Trigonal SbGa3P2As2 from first principles

This crystal was derived from InGa3P2As2 (R3m; itself made from GaP by substitution) by replacing In by Sb.

The geometry is from r2SCAN (VASP, 450 eV cutoff) under symmetry constraints. Values from PBEsol (VASP) and the machine-learned potential PET-OMAD-S follow a separate relaxation.

Computing times, on virtual CPUs of a shared Intel Xeon server
Method | k-points | One run
r2SCAN (VASP) | 11×11×11 | 3.3 min on 8 CPUs
PBEsol (VASP) | 11×11×11 | 2.3 min on 4 CPUs
LAK (VASP) | 11×11×11 | 8.4 min on 4 CPUs
r2SCAN-L (VASP) | 11×11×11 | 3.1 min on 4 CPUs
HSE06 (VASP) | 6×6×6 | 71 min on 16 CPUs
PET-OMAD-S | n/a | under 1 s on 1 CPU
One run is the wall time to compute the 8-atom cell from scratch, at fixed geometry with those k-points, plus any analysis of its bands, orbitals and charges, which differs between methods.

A machine-learned potential finds that this structure, once disturbed, distorts and gains at least 58 meV per atom. The formation energy's elemental references include orthorhombic P. The density of states is a broadened average over interpolated bands, and can be 20% or more from the value at the Fermi level itself.

The crystal is trigonal (R3m). Its primitive cell in POSCAR format:
SbGa3P2As2
1.0
1.9582 3.3916 0
-1.9582 3.3916 0
0 -2.2611 14.3412
P Ga As Sb
2 3 2 1
Direct
0.1922 0.1922 0.5765
0.6753 0.6753 0.0259
0.9925 0.9925 0.9775
0.2482 0.2482 0.7446
0.5091 0.5091 0.5274
0.9341 0.9341 0.8022
0.4502 0.4502 0.3505
0.7485 0.7485 0.2455

Method | Formation energy (eV/atom) | Volume per atom (Å³) | Density of states at E_F (states/eV per atom)
r2SCAN | −0.195 | 23.81 | 0.32
PBEsol | −0.105 | 23.41 | 0.34
PET-OMAD-S | −0.129 | 23.43 | n/a

It has no band gap in r2SCAN.

At 0 K, PET-OMAD-S finds it unstable against strain.